Monoclinic Cs4Mn2O5 from first principles

The starting structure is that of Cs4Sb2O5 (Cm), with Sb replaced by Mn.

Method
VASP relaxed the atoms and the lattice in PBE+U, with PBE PAW potentials (O, Mn_pv, Cs_sv), a 520 eV cutoff, Gaussian smearing of 0.05 eV, U = 3.9 eV on Mn d and 4×4×3 k-points along the computed cell's own vectors. r2SCAN was run once at that geometry, with no U, from the same starting spins. The spins are collinear and spin–orbit coupling is left out, so no moment has an orbital part. An atom's moment is the part within a sphere round it, so the atoms' moments needn't add up to the cell's. In a test, such moments on V to Ni lay typically 0.2 to 0.4 μB from measured ordered moments. In a test, a search of spin orders like the one below ended with antiparallel spins for three in four known antiferromagnets, and with parallel ones for seven in eight ferromagnets.

Computing times, on virtual CPUs of a shared server
Method | k-points | Work | Runs | Total CPU time
PBE+U (VASP) | 4×4×3 | 1 cell of 11 atoms, relaxed | 27 | 4.7 h
r2SCAN (VASP) | 4×4×3 | 1 cell of 11 atoms, fixed geometry | 1 | 24 min
A total includes any relaxation, mostly from another method's geometry, and further runs for band edges, spin states, other properties or references, whose cells and meshes can differ.

A machine-learned potential finds that the relaxed structure, once disturbed, distorts and gains about 15 meV per atom or more. The atoms moved far, or the cell changed much in shape, as it relaxed. So its bonds may not be those of the starting structure. The PBE+U formation energy is against the pure elements, each relaxed by the same method but with no U on Mn. It includes the fitted corrections of Wang et al. (2021) that the Materials Project uses: −0.687 eV for each O and −1.668 eV for each Mn. In a test on known compounds, such values lay typically 0.05 eV per atom from measured enthalpies, and over 0.18 in one case of ten. It doesn't show whether the crystal is stable against other compounds.

Structure
The crystal is monoclinic, Cm (No. 8), with a = 11.742 Å, b = 6.917 Å, c = 8.471 Å, β = 100.3°. These and the sites are of the conventional cell, and the computed one has 11 atoms.

Element | Site | Position | Spin moment in PBE+U (μB) | Spin moment in r2SCAN (μB)
O | 4b | 0.1193, 0.2848, 0.8148 | −0.04 | 0.04
O | 4b | 0.3915, 0.2407, 0.1973 | −0.01 | 0.06
O | 2a | 0.4900, 0, 0.4980 | −0.07 | −0.03
Mn | 2a | 0.5811, 0, 0.7010 | 3.69 | 3.47
Mn | 2a | 0.4116, 0, 0.2857 | 3.86 | 3.65
Cs | 2a | 0.9724, 0, 0.9630 | 0.00 | 0.00
Cs | 2a | 0.9954, 0, 0.4635 | 0.00 | 0.00
Cs | 2a | 0.6855, 0, 0.1361 | 0.01 | 0.01
Cs | 2a | 0.2995, 0, 0.8570 | 0.01 | 0.01

Results
Property | Method and value
Net spin moment of the 11-atom cell | PBE+U gives 8.00 μB, r2SCAN gives 8.00 μB
Formation energy | PBE+U gives −1.622 eV/atom
Volume | PBE+U gives 30.77 Å³ per atom

In PBE+U the state given has parallel spins, and a gap at the computed k-points. Its spins started with sizes of 5 μB on Mn. The crystal was first relaxed from a start with parallel spins, and two other patterns of signs were then tried at that geometry. The first state is the one given. The nearest other had antiparallel spins that cancel, and lay within 1 meV per atom of Mn of it, above or below. So small a difference leaves the true order open. The relaxation kept the symmetry of the atoms and their starting spins. Any distortions of under 0.02 Å were then averaged out.